Computed properties of Ru6Ge2Si (P-6)

This crystal was built from Pd6Ge2Si (P-6; itself made from Pd2Ge by substitution) by replacing Pd by Ru.

The geometry is from PBEsol (VASP, 500 eV cutoff) under symmetry constraints. Values from the machine-learned potential PET-OMat-S, SCAN (VASP) and PBE (GPAW) follow a separate relaxation.

Computing times, on virtual CPUs of a shared server
Method | k-points | One run
PBEsol (VASP) | 6×6×9 | not given
PBE (GPAW) | 6×6×9 | 93 s on 4 CPUs
SCAN (VASP) | 6×6×9 | not given
PET-OMat-S | n/a | under 1 s on 1 CPU
One run is the wall time to compute the 9-atom cell from scratch, at fixed geometry with those k-points, plus any analysis of its bands, orbitals and charges, which differs between methods.

The density of states is a broadened average over interpolated bands, and can be 20% or more from the value at the Fermi level itself.

The crystal is hexagonal (P-6). Its primitive cell in POSCAR format:
Ru6Ge2Si
1.0
6.1372 0 0
-3.0686 5.315 0
0 0 3.8193
Si Ge Ru
1 2 6
Direct
0 0 0
0.3333 0.6667 0
0.6667 0.3333 0.5
0.2421 0.3061 0.5
0.064 0.7579 0.5
0.6939 0.936 0.5
0.6672 0.5895 0
0.4105 0.0777 0
0.9223 0.3328 0

Method | Formation energy (eV/atom) | Volume per atom (Å³) | Bulk modulus (GPa) | Density of states at E_F (states/eV per atom)
PBEsol | −0.079 | 13.84 | n/a | 0.79
PET-OMat-S | −0.045 | 14.31 | 214 | n/a
SCAN | −0.089 | 13.80 | n/a | 0.66
PBE | −0.061 | 14.31 | n/a | 0.85

It has no band gap in PBEsol, and the states at the Fermi level are mainly Ru d.

At 0 K, PET-OMat-S finds no imaginary vibration in a supercell of 72 atoms.